Relaxed structures: SrF2

Films of SrF2 were cut with (110), (111) or (311) faces. Each has the bulk's composition, and bare surfaces. The in-plane lattice was held at the bulk's, and all atoms relaxed.

The (110) surface of SrF2 (Fm-3m), 10.4 Å film, relaxed in PBE:
15
Lattice="5.8571 0 0 0 4.1416 0 0 0 21.2936" pbc="T T F"
F 1.553 0 6.531
F 4.305 0 6.531
Sr 2.929 2.071 6.664
Sr 0 0 8.508
F 1.463 2.071 8.59
F 4.394 2.071 8.59
F 1.463 0 10.647
F 4.394 0 10.647
Sr 2.929 2.071 10.647
F 1.463 2.071 12.703
F 4.394 2.071 12.703
Sr 0 0 12.786
Sr 2.929 2.071 14.629
F 1.553 0 14.763
F 4.305 0 14.763

The (111) surface of SrF2 (Fm-3m), 10.2 Å film, relaxed in PBE:
9
Lattice="4.1416 0 0 -2.0708 3.5867 0 0 0 21.4647" pbc="T T F"
F 0 0 6.544
Sr 0 2.391 7.366
F 2.071 1.196 8.219
F 0 2.391 9.876
Sr 2.071 1.196 10.732
F 0 0 11.588
F 2.071 1.196 13.246
Sr 0 0 14.099
F 0 2.391 14.92

The (311) surface of SrF2 (Fm-3m), 10.6 Å film, relaxed in PBE:
18
Lattice="7.1735 0 0 -1.1956 3.9653 0 0 0 22.7252" pbc="T T F"
F 5.711 1.722 6.593
Sr 3.629 1.094 7.24
F 1.366 0.412 7.458
F 2.541 2.929 8.203
Sr -0.066 2.143 8.505
F 4.725 1.425 9.341
F 5.928 3.95 9.965
Sr 3.611 3.252 10.647
F 1.223 2.531 10.763
F 3.56 1.073 11.962
Sr 1.172 0.353 12.078
F 4.832 3.62 12.76
F 0.057 2.18 13.385
Sr 4.848 1.462 14.22
F 2.241 0.676 14.523
F 3.417 3.193 15.267
Sr 1.154 2.511 15.485
F 6.245 1.883 16.132
